Relaxed structures: ZrHfN2

A uniaxial stress strained ZrHfN2 along [010]. Positive strain is tensile. Indices refer to the conventional cell of the ordered crystal (Pmmn). On the hexagonal axes of the simpler crystal in which Hf and Zr aren't told apart, [010] is of the type <0001>. The atoms and the rest of the lattice relaxed, so that the only stress is the imposed one.

ZrHfN2 (Pmmn), -0.75% uniaxial strain along [010], relaxed in PBE (VASP):
{"group": "Pmmn", "origin": 2, "cell": {"a": 3.175, "b": 5.427, "c": 5.504}, "sites": [["Hf", "2b", 0.25, 0.75, 0.5833], ["N", "4e", 0.25, 0.0008, 0.2568], ["Zr", "2a", 0.25, 0.25, 0.9171]]}

ZrHfN2 (Pmmn), -1.5% uniaxial strain along [010], relaxed in PBE (VASP):
{"group": "Pmmn", "origin": 2, "cell": {"a": 3.18, "b": 5.386, "c": 5.512}, "sites": [["Hf", "2b", 0.25, 0.75, 0.5833], ["N", "4e", 0.25, 0.0008, 0.2568], ["Zr", "2a", 0.25, 0.25, 0.9171]]}

ZrHfN2 (Pmmn), -2.25% uniaxial strain along [010], relaxed in PBE (VASP):
{"group": "Pmmn", "origin": 2, "cell": {"a": 3.184, "b": 5.345, "c": 5.52}, "sites": [["Hf", "2b", 0.25, 0.75, 0.5833], ["N", "4e", 0.25, 0.0008, 0.2568], ["Zr", "2a", 0.25, 0.25, 0.9171]]}

ZrHfN2 (Pmmn), -2.25% uniaxial strain along [010], other dimensions held, relaxed in PBE (VASP):
{"group": "Pmmn", "origin": 2, "cell": {"a": 3.171, "b": 5.345, "c": 5.496}, "sites": [["Hf", "2b", 0.25, 0.75, 0.5833], ["N", "4e", 0.25, 0.0008, 0.2566], ["Zr", "2a", 0.25, 0.25, 0.9171]]}
